Relaxed structures: ZnAs2

In ZnAs2, one Zn atom in 16 (site 2 of 2) was replaced by In or Hg. All runs used one cell of 48 atoms, in which the atoms and the lattice relaxed.

In substituting for Zn (site 2 of 2) in ZnAs2 (P21/c), 1 in 16, relaxed in r2SCAN:
48
Lattice="7.548 -0.0103 7.886 -1.7403 7.7068 7.9193 -1.7237 -7.7075 7.9237" pbc="T T T"
As -0.061 -1.894 3.101
Zn 0.028 1.861 3.118
As 1.5 -0.078 3.454
Zn 2.369 -0.769 5.695
As 4.356 0.585 6.165
As -0.944 -1.935 7.045
Zn -0.815 -5.834 7.085
Zn -0.793 1.942 7.066
As -0.933 5.747 7.066
As 0.591 -3.797 7.275
As 0.597 -0.085 7.327
As 0.622 3.928 7.432
As 5.214 0.084 8.426
As 1.42 -0.43 9.639
In 1.503 -3.087 9.678
Zn 1.489 4.622 9.673
As 3.633 -4.532 10.148
Zn 3.507 0.798 10.102
As 3.499 3.281 10.12
As -1.824 -1.867 11.036
Zn -1.673 1.931 11.049
As -0.268 3.95 11.316
As -0.369 -3.774 11.446
As -0.263 -0.06 11.417
As 4.373 -3.962 12.434
As 4.304 0.065 12.354
As 4.346 3.752 12.39
Zn 5.742 -1.913 12.667
As 5.863 1.882 12.705
As 0.611 4.445 13.563
As 0.595 -3.26 13.655
Zn 0.628 -0.767 13.657
Zn 2.598 3.067 14.044
Zn 2.596 -4.634 14.069
As 2.628 0.578 14.086
As -1.125 -0.104 15.304
As 3.462 -3.932 16.314
As 3.502 0.081 16.342
As 3.492 3.766 16.286
Zn 4.883 -1.951 16.643
Zn 4.884 5.773 16.644
As 5.016 -5.755 16.666
As 5.037 1.94 16.658
As -0.283 -0.595 17.57
Zn 1.753 0.674 18.018
As 2.578 0.057 20.292
Zn 3.996 -1.926 20.628
As 4.148 1.869 20.632

In substituting for Zn (site 2 of 2) in ZnAs2 (P21/c), 1 in 16, relaxed in PBEsol:
48
Lattice="7.5051 -0.0107 7.854 -1.7347 7.6725 7.8908 -1.7177 -7.6734 7.8955" pbc="T T T"
As -0.07 -1.888 3.088
Zn 0.026 1.849 3.107
As 1.492 -0.075 3.451
Zn 2.356 -0.77 5.675
As 4.325 0.588 6.139
As -0.952 -1.924 7.017
Zn -0.789 1.932 7.04
As -0.941 5.723 7.039
Zn -0.813 -5.811 7.061
As 0.581 -3.787 7.248
As 0.598 -0.08 7.292
As 0.616 3.906 7.413
As 5.178 0.077 8.4
In 1.489 -3.076 9.641
As 1.416 -0.429 9.605
Zn 1.477 4.604 9.636
As 3.611 -4.522 10.109
Zn 3.486 0.797 10.064
As 3.47 3.261 10.079
As -1.83 -1.86 10.995
Zn -1.668 1.923 11.009
As -0.265 3.926 11.265
As -0.374 -3.766 11.402
As -0.266 -0.056 11.383
As 4.274 0.061 12.3
As 4.34 -3.937 12.396
As 4.311 3.742 12.351
Zn 5.705 -1.902 12.616
As 5.834 1.876 12.659
As 0.61 4.43 13.513
As 0.592 -3.24 13.607
Zn 0.62 -0.768 13.603
Zn 2.576 -4.615 14.015
As 2.602 0.581 14.033
Zn 2.578 3.051 13.994
As -1.119 -0.1 15.24
As 3.436 -3.909 16.243
As 3.468 3.754 16.217
As 3.474 0.074 16.288
As 4.991 -5.73 16.604
Zn 4.852 -1.944 16.58
As 5.015 1.93 16.596
Zn 4.851 5.749 16.581
As -0.283 -0.599 17.507
Zn 1.737 0.67 17.951
As 2.556 0.053 20.208
Zn 3.965 -1.917 20.551
As 4.127 1.863 20.556

In substituting for Zn (site 2 of 2) in ZnAs2 (P21/c), 1 in 16, relaxed in HSE06:
48
Lattice="7.5746 -0.0071 7.9192 -1.7479 7.7531 7.9572 -1.7366 -7.7537 7.9603" pbc="T T T"
As -0.046 -1.899 3.119
Zn 0.028 1.871 3.131
As 1.512 -0.086 3.461
Zn 2.381 -0.773 5.724
As 4.39 0.592 6.196
Zn -0.826 -5.862 7.118
As -0.934 -1.953 7.083
Zn -0.802 1.957 7.1
As -0.922 5.776 7.1
As 0.599 -3.807 7.313
As 0.591 -0.1 7.374
As 0.63 3.961 7.454
As 5.24 0.098 8.449
In 1.505 -3.11 9.723
As 1.403 -0.456 9.679
Zn 1.499 4.65 9.72
Zn 3.51 0.793 10.145
As 3.647 -4.548 10.195
As 3.527 3.294 10.17
As -1.818 -1.874 11.089
Zn -1.686 1.94 11.1
As -0.28 3.987 11.382
As -0.373 -3.78 11.497
As -0.259 -0.071 11.46
As 4.313 0.078 12.424
As 4.366 3.766 12.431
As 4.386 -3.99 12.475
Zn 5.765 -1.918 12.724
As 5.869 1.894 12.759
As 0.59 4.474 13.624
As 0.573 -3.277 13.709
Zn 0.63 -0.772 13.723
Zn 2.593 -4.659 14.13
Zn 2.598 3.09 14.103
As 2.651 0.587 14.155
As -1.143 -0.116 15.383
As 3.459 -3.962 16.4
As 3.514 0.098 16.404
As 3.49 3.786 16.372
As 5.011 -5.782 16.737
Zn 4.897 -1.962 16.718
As 5.031 1.962 16.731
Zn 4.906 5.807 16.719
As -0.312 -0.6 17.645
Zn 1.74 0.685 18.096
As 2.575 0.073 20.393
Zn 4.006 -1.931 20.719
As 4.139 1.885 20.722

Hg substituting for Zn (site 2 of 2) in ZnAs2 (P21/c), 1 in 16, relaxed in r2SCAN:
48
Lattice="7.5948 -0.0237 7.8425 -1.7419 7.7044 7.8535 -1.7023 -7.7044 7.8622" pbc="T T T"
As -0.046 -1.877 3.081
Zn 0.043 1.901 3.098
As 1.515 -0.06 3.425
Zn 2.379 -0.788 5.669
As 4.377 0.569 6.128
Zn -0.777 -5.8 7.034
As -0.909 -1.962 6.992
Zn -0.788 1.932 7
As -0.922 5.735 7.022
As 0.635 -3.8 7.268
As 0.596 -0.082 7.291
As 0.632 3.912 7.375
As 5.252 0.076 8.373
Hg 1.636 -3.029 9.638
As 1.449 -0.432 9.565
Zn 1.498 4.617 9.603
Zn 3.511 0.807 10.025
As 3.656 -4.548 10.081
As 3.526 3.287 10.05
As -1.788 -1.869 10.956
Zn -1.669 1.924 10.956
As -0.273 3.949 11.224
As -0.318 -3.763 11.324
As -0.236 -0.042 11.303
As 4.447 -3.992 12.327
As 4.331 0.04 12.266
As 4.394 3.738 12.304
Zn 5.792 -1.929 12.591
As 5.893 1.855 12.608
As 0.609 -3.279 13.531
Zn 0.65 -0.784 13.541
As 0.605 4.42 13.465
Zn 2.636 -4.634 13.95
As 2.657 0.561 13.984
Zn 2.617 3.064 13.952
As -1.109 -0.101 15.196
As 3.517 -3.932 16.199
As 3.563 0.054 16.214
As 3.529 3.743 16.199
As 5.069 -5.758 16.547
Zn 4.961 -1.966 16.53
As 5.084 1.923 16.531
Zn 4.916 5.757 16.529
As -0.238 -0.593 17.438
Zn 1.811 0.674 17.886
As 2.628 0.023 20.154
Zn 4.074 -1.942 20.483
As 4.201 1.832 20.49

Hg substituting for Zn (site 2 of 2) in ZnAs2 (P21/c), 1 in 16, relaxed in PBEsol:
48
Lattice="7.554 -0.0229 7.8114 -1.7353 7.6661 7.8258 -1.6977 -7.6668 7.8347" pbc="T T T"
As -0.055 -1.866 3.069
Zn 0.041 1.887 3.085
As 1.508 -0.053 3.422
Zn 2.365 -0.783 5.649
As 4.346 0.575 6.104
Zn -0.777 -5.777 7.008
As -0.917 -1.949 6.964
Zn -0.781 1.922 6.975
As -0.927 5.705 6.997
As 0.625 -3.788 7.244
As 0.599 -0.077 7.261
As 0.63 3.887 7.357
As 5.218 0.072 8.349
As 1.452 -0.453 9.534
Hg 1.598 -3.044 9.596
Zn 1.489 4.596 9.568
As 3.628 -4.529 10.043
Zn 3.489 0.802 9.988
As 3.498 3.265 10.012
As -1.794 -1.855 10.918
Zn -1.663 1.916 10.916
As -0.271 3.924 11.176
As -0.324 -3.751 11.278
As -0.234 -0.035 11.27
As 4.302 0.036 12.212
As 4.416 -3.964 12.291
As 4.364 3.727 12.267
Zn 5.755 -1.916 12.542
As 5.868 1.846 12.562
As 0.607 4.405 13.418
As 0.609 -3.255 13.484
Zn 0.641 -0.779 13.489
Zn 2.618 -4.609 13.899
As 2.631 0.567 13.932
Zn 2.601 3.05 13.903
As -1.103 -0.096 15.134
As 3.49 -3.904 16.131
As 3.506 3.733 16.13
As 3.537 0.05 16.162
As 5.045 -5.727 16.486
Zn 4.931 -1.954 16.469
As 5.063 1.916 16.47
Zn 4.886 5.732 16.468
As -0.236 -0.597 17.378
Zn 1.798 0.672 17.821
As 2.605 0.018 20.073
Zn 4.044 -1.93 20.41
As 4.182 1.823 20.414

Hg substituting for Zn (site 2 of 2) in ZnAs2 (P21/c), 1 in 16, relaxed in HSE06:
48
Lattice="7.6328 -0.0211 7.8768 -1.7493 7.7518 7.8894 -1.714 -7.7517 7.8971" pbc="T T T"
As -0.028 -1.889 3.097
Zn 0.039 1.909 3.111
As 1.525 -0.071 3.429
Zn 2.394 -0.785 5.699
As 4.418 0.575 6.157
As -0.899 -1.969 7.026
Zn -0.794 1.947 7.037
Zn -0.789 -5.832 7.064
As -0.908 5.772 7.055
As 0.635 -3.809 7.292
As 0.598 -0.093 7.347
As 0.639 3.949 7.395
As 5.284 0.09 8.398
As 1.448 -0.474 9.608
Zn 1.512 4.646 9.65
Hg 1.614 -3.091 9.678
As 3.679 -4.56 10.126
Zn 3.517 0.802 10.066
As 3.559 3.303 10.098
As -1.781 -1.878 11.007
Zn -1.678 1.932 11.005
As -0.229 -0.056 11.337
As -0.277 3.984 11.29
As -0.327 -3.775 11.384
As 4.354 0.056 12.333
As 4.422 3.754 12.345
As 4.472 -4.02 12.367
Zn 5.827 -1.933 12.647
As 5.909 1.871 12.664
As 0.593 4.452 13.526
As 0.596 -3.296 13.587
Zn 0.656 -0.782 13.602
Zn 2.646 -4.657 14.009
As 2.688 0.568 14.049
Zn 2.628 3.088 14.011
As -1.121 -0.109 15.275
As 3.528 -3.964 16.285
As 3.583 0.071 16.275
As 3.543 3.762 16.282
As 5.074 -5.79 16.618
Zn 4.987 -1.976 16.604
As 5.089 1.94 16.604
Zn 4.949 5.793 16.603
As -0.257 -0.593 17.513
Zn 1.81 0.691 17.962
As 2.639 0.04 20.253
Zn 4.096 -1.946 20.573
As 4.205 1.849 20.576
